Relaxed structures: CoNiAl2

The amount of Fe in CoNiAl2 was varied, by putting it in place of one Co atom in cells of 32 and 16 atoms. In each cell the atoms and the lattice relaxed.

Fe substituting for Co in CoNiAl2 (P4/mmm), 12.5% Fe, spin-polarized, relaxed in PBE (VASP):
{"group": "I4/mmm", "cell": {"a": 8.097, "c": 11.629}, "sites": [["Al", "16n", 0, 0.2493, 0.3752], ["Al", "16n", 0, 0.2498, 0.1249], ["Co", "2a", 0, 0, 0], ["Co", "4c", 0, 0.5, 0], ["Co", "4d", 0, 0.5, 0.25], ["Co", "4e", 0, 0, 0.2497], ["Fe", "2b", 0, 0, 0.5], ["Ni", "8f", 0.25, 0.25, 0.25], ["Ni", "8h", 0.2498, 0.2498, 0.5]]}
